Relaxed structures: ZnSnO3

In ZnSnO3, one Sn atom in 8 was replaced by Al, In or Sb. All runs used one cell of 40 atoms, in which the atoms and the lattice relaxed.

ZnSnO3 (R-3), relaxed in PBE (VASP):
{"group": "R-3", "cell": {"a": 5.379, "c": 14.292}, "sites": [["O", "18f", 0.0079, 0.7017, 0.7519], ["Sn", "6c", 0, 0, 0.15], ["Zn", "6c", 0, 0, 0.3659]]}

Al substituting for Sn in ZnSnO3 (R-3), 1 in 8, spin-polarized, relaxed in PBE (VASP):
{"group": "R3", "cell": {"a": 10.668, "c": 14.232}, "sites": [["Al", "3a", 0, 0, 0.8452], ["O", "9b", 0.0015, 0.1445, 0.7542], ["O", "9b", 0.0025, 0.3513, 0.25], ["O", "9b", 0.0028, 0.8489, 0.2484], ["O", "9b", 0.0155, 0.8284, 0.5832], ["O", "9b", 0.0163, 0.1808, 0.0853], ["O", "9b", 0.0178, 0.682, 0.0842], ["O", "9b", 0.1596, 0.4838, 0.0868], ["O", "9b", 0.1638, 0.1512, 0.9083], ["Sn", "3a", 0, 0, 0.15], ["Sn", "9b", 0.1663, 0.3352, 0.1837], ["Sn", "9b", 0.1698, 0.8277, 0.4838], ["Zn", "3a", 0, 0, 0.3667], ["Zn", "3a", 0, 0, 0.6409], ["Zn", "9b", 0.0027, 0.4995, 0.3656], ["Zn", "9b", 0.0084, 0.5072, 0.6322]]}

In substituting for Sn in ZnSnO3 (R-3), 1 in 8, spin-polarized, relaxed in PBE (VASP):
{"group": "R3", "cell": {"a": 10.767, "c": 14.276}, "sites": [["In", "3a", 0, 0, 0.8587], ["O", "9b", 0.0002, 0.1542, 0.7502], ["O", "9b", 0.0024, 0.3482, 0.2464], ["O", "9b", 0.0056, 0.852, 0.2481], ["O", "9b", 0.0136, 0.8334, 0.5803], ["O", "9b", 0.0173, 0.6787, 0.0856], ["O", "9b", 0.0188, 0.1803, 0.0847], ["O", "9b", 0.1627, 0.4819, 0.084], ["O", "9b", 0.1638, 0.689, 0.5859], ["Sn", "3a", 0, 0, 0.1501], ["Sn", "9b", 0.1661, 0.3351, 0.4821], ["Sn", "9b", 0.1664, 0.8318, 0.183], ["Zn", "3a", 0, 0, 0.367], ["Zn", "3a", 0, 0, 0.643], ["Zn", "9b", 0.1669, 0.8312, 0.967], ["Zn", "9b", 0.1676, 0.8314, 0.6964]]}

Sb substituting for Sn in ZnSnO3 (R-3), 1 in 8, relaxed in PBE (VASP):
{"group": "R3", "cell": {"a": 10.792, "c": 14.341}, "sites": [["O", "9b", 0.0025, 0.8502, 0.2482], ["O", "9b", 0.0045, 0.3534, 0.2492], ["O", "9b", 0.0136, 0.8274, 0.5829], ["O", "9b", 0.0162, 0.1806, 0.0851], ["O", "9b", 0.0174, 0.6812, 0.0852], ["O", "9b", 0.1509, 0.0054, 0.7532], ["O", "9b", 0.1635, 0.4826, 0.0859], ["O", "9b", 0.1726, 0.1592, 0.9113], ["Sb", "3a", 0, 0, 0.8458], ["Sn", "3a", 0, 0, 0.1493], ["Sn", "9b", 0.0016, 0.5002, 0.8507], ["Sn", "9b", 0.0025, 0.502, 0.1501], ["Zn", "3a", 0, 0, 0.3639], ["Zn", "3a", 0, 0, 0.6266], ["Zn", "9b", 0.0017, 0.5009, 0.3674], ["Zn", "9b", 0.165, 0.3336, 0.969]]}

Sb substituting for Sn in ZnSnO3 (R-3), 1 in 8, relaxed in r2SCAN (VASP):
{"group": "R3", "cell": {"a": 10.657, "c": 14.111}, "sites": [["O", "9b", 0.0022, 0.8502, 0.248], ["O", "9b", 0.0042, 0.3531, 0.2491], ["O", "9b", 0.0139, 0.8279, 0.5829], ["O", "9b", 0.0165, 0.1809, 0.085], ["O", "9b", 0.0174, 0.6813, 0.0851], ["O", "9b", 0.1504, 0.0046, 0.7533], ["O", "9b", 0.164, 0.4827, 0.0855], ["O", "9b", 0.1734, 0.6802, 0.5785], ["Sb", "3a", 0, 0, 0.847], ["Sn", "3a", 0, 0, 0.1486], ["Sn", "9b", 0.0013, 0.5002, 0.8512], ["Sn", "9b", 0.0024, 0.5019, 0.1494], ["Zn", "3a", 0, 0, 0.3626], ["Zn", "3a", 0, 0, 0.6293], ["Zn", "9b", 0.0005, 0.5005, 0.3663], ["Zn", "9b", 0.1651, 0.3344, 0.9699]]}
